Computed properties of HfSnSe (P4/nmm)

This crystal was modelled from HfGeSe (P4/nmm) by replacing Ge by Sn.

The geometry is from PBEsol (VASP, 500 eV cutoff) under symmetry constraints. Values from the machine-learned potential PET-OMAD-S follow a separate relaxation.

Computing times, on virtual CPUs of a shared Intel Xeon server
Method | k-points | One run
PBEsol (VASP) | 10×10×5 | 2.2 min on 1 CPU
r2SCAN+rVV10 (VASP) | 10×10×5 | 4.2 min on 2 CPUs
PET-OMAD-S | n/a | under 1 s on 1 CPU
One run is the wall time to compute the 6-atom cell from scratch, at fixed geometry with those k-points, plus any analysis of its bands, orbitals and charges, which differs between methods.

The thermal expansion is from quasi-harmonic theory to first order, for the perfect crystal. Against 85 measured crystals, PBEsol's mean coefficient was typically 8% off in insulators and 12% in metals, mostly too low, and one time in ten a quarter off or more. The phonons were computed in supercells, with k-meshes of their own and a smearing of 0.3 eV. The learned potential's expansion is only a rough guide: typically 10% off PBEsol's, and at times a third or more. A metal's electrons add a small part, which the learned potential leaves out. Against 17 measured crystals, PBEsol was typically 15% off along one axis, and one time in ten a third off or more. The c axis is each cell's own axis of highest symmetry.

The crystal is tetragonal (P4/nmm). Its primitive cell in extended XYZ format, in Å:
6
Lattice="3.912 0 0 0 3.912 0 0 0 8.2425" pbc="T T T"
Sn 0 0 0
Sn 1.956 1.956 0
Se 1.956 0 5.093
Se 0 1.956 3.149
Hf 0 1.956 5.93
Hf 1.956 0 2.312

Property | Method and value
Formation energy (eV/atom) | PBEsol gives −0.759, PET-OMAD-S gives −0.765
Volume per atom (Å³) | PBEsol gives 21.02, PET-OMAD-S gives 21.07
Mean linear thermal expansion coefficient at 300 K (10⁻⁶/K) | PBEsol gives 10.95, PET-OMAD-S gives 11.09
Thermal expansion coefficient across the c axis at 300 K (10⁻⁶/K) | PBEsol gives 12.9, PET-OMAD-S gives 13.8

It has no band gap in PBEsol, and the states at the Fermi level are mainly Hf d.

At 0 K, PBEsol finds no imaginary vibration at the zone centre.